Monoclinic NaZnGa8 from first principles

NaZnGa8 was derived from NaLiGa8 (C2/m; itself made from NaGa4 by substitution) by replacing Li by Zn.

How was it computed?
GPAW relaxed the cell in PBEsol, with GPAW's PBE PAW data sets, plane waves to 550 eV, Gaussian smearing of 0.1 eV. A copy was also relaxed with the machine-learned potential PET-MAD-S 1.6.

Computing times, on virtual CPUs of a shared Intel Xeon (Granite Rapids) server
Method | k-points | One run
PBEsol (GPAW) | 8×8×4 | 5.3 min on 4 CPUs
PET-MAD-S 1.6 | n/a | under 1 s on 1 CPU
One run is the wall time to compute the 10-atom cell from scratch, at fixed geometry with those k-points, plus any analysis of its bands, orbitals and charges, which differs between methods.

An atom moved by 0.9 Å as the cell relaxed, so its bonds may not be those that it was built with. The cell's proportions changed by 26% as it relaxed. The density of states is a broadened average over interpolated bands, and can be 20% or more from the value at the Fermi level itself. In a related crystal, the density of states at E_F still moved on a denser k-mesh.

What does the calculation predict?
Method | Formation energy (eV/atom) | Volume per atom (Å³) | Density of states at E_F (states/eV per atom)
PBEsol | −0.024 | 19.46 | 0.28
PET-MAD-S 1.6 | −0.020 | 19.46 | n/a

It has no band gap in PBEsol, and the states at the Fermi level are mainly Ga p and Ga s.

What is known of its stability?
At 0 K, PET-MAD-S 1.6 finds it unstable against strain.

Where are the atoms?
data_NaZnGa8
_symmetry_space_group_name_H-M 'C2/m'
_symmetry_Int_Tables_number 12
_cell_length_a 11.869
_cell_length_b 4.615
_cell_length_c 7.24
_cell_angle_alpha 90
_cell_angle_beta 101.08
_cell_angle_gamma 90
loop_
_atom_site_label
_atom_site_fract_x
_atom_site_fract_y
_atom_site_fract_z
Zn1 0 0 0
Na1 0 0 0.5
Ga1 0.2653 0 0.2719
Ga2 0.4673 0 0.1667
Ga3 0.3272 0 0.6393
Ga4 0.8094 0 0.0996